Relaxed structures: TiO2

Films of TiO2 with (101) faces were cut to different thicknesses. Each has the bulk's composition, and bare surfaces. The in-plane lattice was held at the bulk's, and all atoms relaxed.

The (101) surface of TiO2 (I41/amd), 3.5 Å film, relaxed in HSE06:
6
Lattice="3.7601 0 0 -1.8801 5.1496 0 0 0 15.3343" pbc="T T F"
O 0 2.796 6.469
O 1.88 4.844 7.276
Ti 0 4.346 7.552
Ti 0 1.644 7.782
O 1.88 1.146 8.058
O 0 3.195 8.865

The (101) surface of TiO2 (I41/amd), 3.5 Å film, relaxed in PBEsol:
6
Lattice="3.7696 0 0 -1.8848 5.1348 0 0 0 15.3343" pbc="T T F"
O 0 2.797 6.459
O 1.885 4.82 7.275
Ti 0 4.336 7.552
Ti 0 1.637 7.782
O 1.885 1.153 8.059
O 0 3.176 8.875

The (101) surface of TiO2 (I41/amd), 3.5 Å film, relaxed in r2SCAN:
6
Lattice="3.7779 0 0 -1.889 5.1506 0 0 0 15.3343" pbc="T T F"
O 0 2.794 6.459
O 1.889 4.839 7.268
Ti 0 4.35 7.546
Ti 0 1.642 7.788
O 1.889 1.152 8.066
O 0 3.197 8.875

The (101) surface of TiO2 (I41/amd), 3.5 Å film, relaxed in r2SCAN+D3(BJ)-ATM:
6
Lattice="3.7745 0 0 -1.8872 5.1326 0 0 0 15.3343" pbc="T T F"
O 0 2.778 6.459
O 1.887 4.822 7.258
Ti 0 4.337 7.542
Ti 0 1.634 7.793
O 1.887 1.148 8.077
O 0 3.192 8.875

The (101) surface of TiO2 (I41/amd), 7.0 Å film, relaxed in HSE06:
12
Lattice="3.7601 0 0 -1.8801 5.1496 0 0 0 18.8442" pbc="T T F"
O 0 2.887 6.539
O 1.88 4.949 7.238
Ti 0 4.441 7.476
O 1.88 1.269 7.873
Ti 0 1.671 7.881
O 0 3.442 8.938
O 0 1.161 9.907
Ti 0 2.932 10.963
O 1.88 3.334 10.971
Ti 0 0.162 11.369
O 0 4.803 11.606
O 0 1.716 12.306

The (101) surface of TiO2 (I41/amd), 7.0 Å film, relaxed in PBEsol:
12
Lattice="3.7696 0 0 -1.8848 5.1348 0 0 0 18.8442" pbc="T T F"
O 0 2.901 6.528
O 1.885 4.943 7.239
Ti 0 4.447 7.484
O 1.885 1.296 7.871
Ti 0 1.678 7.882
O 0 3.442 8.952
O 0 1.148 9.892
Ti 0 2.911 10.963
O 1.885 3.294 10.973
Ti 0 0.143 11.36
O 0 4.782 11.605
O 0 1.688 12.316

The (101) surface of TiO2 (I41/amd), 7.0 Å film, relaxed in r2SCAN:
12
Lattice="3.7779 0 0 -1.889 5.1506 0 0 0 18.8442" pbc="T T F"
O 0 2.897 6.523
O 1.889 4.956 7.228
Ti 0 4.455 7.47
O 1.889 1.29 7.876
Ti 0 1.678 7.88
O 0 3.454 8.943
O 0 1.15 9.901
Ti 0 2.926 10.964
O 1.889 3.314 10.968
Ti 0 0.149 11.374
O 0 4.798 11.616
O 0 1.706 12.321

The (101) surface of TiO2 (I41/amd), 7.0 Å film, relaxed in r2SCAN+D3(BJ)-ATM:
12
Lattice="3.7745 0 0 -1.8872 5.1326 0 0 0 18.8442" pbc="T T F"
O 0 2.89 6.523
O 1.887 4.943 7.225
Ti 0 4.446 7.471
O 1.887 1.293 7.886
Ti 0 1.677 7.883
O 0 3.447 8.944
O 0 1.14 9.9
Ti 0 2.911 10.961
O 1.887 3.295 10.959
Ti 0 0.142 11.373
O 0 4.778 11.619
O 0 1.698 12.321

The (101) surface of TiO2 (I41/amd), 10.5 Å film, relaxed in HSE06:
18
Lattice="3.7601 0 0 -1.8801 5.1496 0 0 0 22.3542" pbc="T T F"
O 0 2.898 6.542
O 1.88 5 7.212
Ti 0 4.483 7.432
O 1.88 1.3 7.909
Ti 0 1.709 7.918
O 0 3.513 8.908
O 0 1.288 9.978
Ti 0 3.024 10.881
O 1.88 3.438 10.926
O 0 4.927 11.428
Ti 0 0.192 11.473
O 0 1.928 12.376
O 1.88 4.852 13.447
Ti 0 1.507 14.436
O 1.88 1.915 14.445
Ti 1.88 3.882 14.922
O 0 3.365 15.142
O 0 0.317 15.812

The (101) surface of TiO2 (I41/amd), 10.5 Å film, relaxed in PBEsol:
18
Lattice="3.7696 0 0 -1.8848 5.1348 0 0 0 22.3542" pbc="T T F"
O 0 2.92 6.533
O 1.885 5.008 7.208
Ti 0 4.5 7.437
O 1.885 1.337 7.917
Ti 0 1.727 7.922
O 0 3.532 8.921
O 0 1.285 9.966
Ti 0 3.017 10.884
O 1.885 3.416 10.926
O 0 4.925 11.428
Ti 0 0.19 11.471
O 0 1.921 12.388
O 1.885 4.809 13.433
Ti 0 1.479 14.432
O 1.885 1.869 14.437
Ti 1.885 3.841 14.917
O 0 3.333 15.146
O 0 0.287 15.822

The (101) surface of TiO2 (I41/amd), 10.5 Å film, relaxed in r2SCAN:
18
Lattice="3.7779 0 0 -1.889 5.1506 0 0 0 22.3542" pbc="T T F"
O 0 2.917 6.522
O 1.889 5.018 7.196
Ti 0 4.506 7.421
O 1.889 1.33 7.91
Ti 0 1.725 7.913
O 0 3.538 8.908
O 0 1.286 9.967
Ti 0 3.026 10.88
O 1.889 3.43 10.921
O 0 4.937 11.434
Ti 0 0.19 11.474
O 0 1.93 12.387
O 1.889 4.829 13.446
Ti 0 1.492 14.441
O 1.889 1.886 14.444
Ti 1.889 3.861 14.933
O 0 3.349 15.158
O 0 0.299 15.832

The (101) surface of TiO2 (I41/amd), 10.5 Å film, relaxed in r2SCAN+D3(BJ)-ATM:
18
Lattice="3.7745 0 0 -1.8872 5.1326 0 0 0 22.3542" pbc="T T F"
O 0 2.912 6.526
O 1.887 5.006 7.197
Ti 0 4.499 7.424
O 1.887 1.335 7.923
Ti 0 1.725 7.92
O 0 3.534 8.913
O 0 1.28 9.967
Ti 0 3.017 10.879
O 1.887 3.415 10.917
O 0 4.922 11.438
Ti 0 0.188 11.475
O 0 1.925 12.387
O 1.887 4.803 13.441
Ti 0 1.48 14.434
O 1.887 1.87 14.432
Ti 1.887 3.839 14.93
O 0 3.331 15.157
O 0 0.293 15.828

The (101) surface of TiO2 (I41/amd), 14.0 Å film, relaxed in HSE06:
24
Lattice="3.7601 0 0 -1.8801 5.1496 0 0 0 25.8642" pbc="T T F"
O 0 2.915 6.55
O 1.88 5.027 7.208
Ti 0 4.507 7.423
O 1.88 1.322 7.92
Ti 0 1.728 7.937
O 0 3.549 8.907
O 0 1.328 9.994
Ti 0 3.074 10.86
O 1.88 3.493 10.929
O 0 4.973 11.447
Ti 0 0.227 11.518
O 0 2.001 12.369
O 1.88 4.977 13.495
Ti 0 1.602 14.347
O 1.88 2.005 14.417
O 0 3.485 14.935
Ti 1.88 3.904 15.004
O 0 0.501 15.87
O 1.88 3.429 16.957
Ti 0 0.1 17.927
O 1.88 0.506 17.944
Ti 1.88 2.471 18.442
O 0 1.951 18.656
O 1.88 4.063 19.314

The (101) surface of TiO2 (I41/amd), 14.0 Å film, relaxed in PBEsol:
24
Lattice="3.7696 0 0 -1.8848 5.1348 0 0 0 25.8642" pbc="T T F"
O 0 2.936 6.537
O 1.885 5.038 7.198
Ti 0 4.526 7.422
O 1.885 1.36 7.927
Ti 0 1.749 7.937
O 0 3.573 8.915
O 0 1.331 9.983
Ti 0 3.077 10.861
O 1.885 3.483 10.925
Ti 0 0.234 11.516
O 0 4.98 11.452
O 0 2.01 12.378
O 1.885 4.948 13.486
Ti 0 1.589 14.349
O 1.885 1.978 14.412
O 0 3.475 14.94
Ti 1.885 3.881 15.003
O 0 0.492 15.881
O 1.885 3.385 16.949
Ti 0 0.074 17.927
O 1.885 0.463 17.937
Ti 1.885 2.432 18.443
O 0 1.92 18.666
O 1.885 4.022 19.327

The (101) surface of TiO2 (I41/amd), 14.0 Å film, relaxed in r2SCAN:
24
Lattice="3.7779 0 0 -1.889 5.1506 0 0 0 25.8642" pbc="T T F"
O 0 2.94 6.523
O 1.889 5.051 7.185
Ti 0 4.536 7.404
O 1.889 1.358 7.915
Ti 0 1.75 7.925
O 0 3.581 8.9
O 0 1.334 9.978
Ti 0 3.085 10.853
O 1.889 3.494 10.918
O 0 4.991 11.449
Ti 0 0.233 11.514
O 0 2.014 12.374
O 1.889 4.965 13.491
Ti 0 1.596 14.35
O 1.889 1.988 14.415
O 0 3.485 14.946
Ti 1.889 3.895 15.011
O 0 0.495 15.886
O 1.889 3.398 16.964
Ti 0 0.078 17.94
O 1.889 0.47 17.949
Ti 1.889 2.444 18.46
O 0 1.928 18.679
O 1.889 4.04 19.341

The (101) surface of TiO2 (I41/amd), 14.0 Å film, relaxed in r2SCAN+D3(BJ)-ATM:
24
Lattice="3.7745 0 0 -1.8872 5.1326 0 0 0 25.8642" pbc="T T F"
O 0 2.932 6.529
O 1.887 5.039 7.187
Ti 0 4.527 7.409
O 1.887 1.361 7.93
Ti 0 1.749 7.935
O 0 3.577 8.907
O 0 1.328 9.981
Ti 0 3.077 10.855
O 1.887 3.481 10.916
Ti 0 0.232 11.517
O 0 4.978 11.456
O 0 2.012 12.376
O 1.887 4.943 13.488
Ti 0 1.59 14.347
O 1.887 1.977 14.408
O 0 3.474 14.948
Ti 1.887 3.878 15.009
O 0 0.494 15.883
O 1.887 3.378 16.958
Ti 0 0.074 17.929
O 1.887 0.462 17.934
Ti 1.887 2.428 18.455
O 0 1.916 18.677
O 1.887 4.023 19.335
